Relaxed structures: GeSiO4

Films of GeSiO4 with (110) faces were cut to different thicknesses. Each has the bulk's composition, and bare surfaces. Indices refer to the conventional cell of the ordered crystal (I41md). On the tetragonal axes of the simpler crystal in which Si and Ge aren't told apart, (110) is of the type {100}. The in-plane lattice was held at the bulk's, and all atoms relaxed.

The (110) surface of GeSiO4 (I41md), 4.3 Å film, relaxed in PBEsol (VASP):
12
Lattice="5.1334 0.0003 0 -2.1049 4.682 0 0 0 16.8359" pbc="T T F"
O -0.391 2.03 6.408
O 1.014 4.213 6.443
Ge 3.517 1.059 7.304
Si -0.141 3.401 7.407
O 3.325 2.917 7.993
O 1.762 0.427 8.09
O 0.709 2.768 8.746
O 4.377 0.576 8.843
Si 0.912 1.06 9.429
Ge 2.464 3.4 9.532
O 2.066 1.872 10.393
O -1.443 4.371 10.428

The (110) surface of GeSiO4 (I41md), 6.5 Å film, relaxed in PBEsol (VASP):
18
Lattice="5.1334 0.0003 0 -2.1049 4.682 0 0 0 18.9912" pbc="T T F"
O -0.496 2.103 6.399
O 0.918 4.266 6.435
Ge 3.407 1.122 7.29
Si -0.227 3.462 7.413
O 1.724 0.476 8.14
O 3.285 2.929 8.054
O 4.414 0.548 8.716
O 0.724 2.769 8.698
Si 0.75 1.16 9.496
Ge 2.276 3.519 9.496
O 2.228 1.796 10.293
O -1.311 4.25 10.276
O -0.273 1.768 10.851
O 1.324 4.198 10.937
Si 3.25 1.212 11.579
Ge -0.373 3.567 11.701
O 2.121 0.41 12.592
O 3.514 2.587 12.556

The (110) surface of GeSiO4 (I41md), 8.6 Å film, relaxed in PBEsol (VASP):
24
Lattice="5.1334 0.0003 0 -2.1049 4.682 0 0 0 21.1465" pbc="T T F"
O -0.449 2.074 6.389
O 0.959 4.242 6.427
Ge 3.46 1.093 7.287
Si -0.183 3.432 7.403
O 3.331 2.9 8.045
O 1.781 0.438 8.15
O 4.469 0.518 8.706
O 0.763 2.736 8.688
Si 0.808 1.129 9.486
Ge 2.32 3.482 9.489
O 2.235 1.802 10.316
O -1.325 4.247 10.308
O -0.331 1.802 10.83
O 1.242 4.247 10.838
Si 3.375 1.129 11.661
Ge -0.247 3.482 11.657
O 1.903 0.518 12.44
O 3.33 2.736 12.458
O 4.347 0.438 12.997
O 0.764 2.9 13.102
Si 2.384 3.432 13.743
Ge 0.893 1.093 13.859
O -1.607 4.242 14.719
O 2.118 2.074 14.758
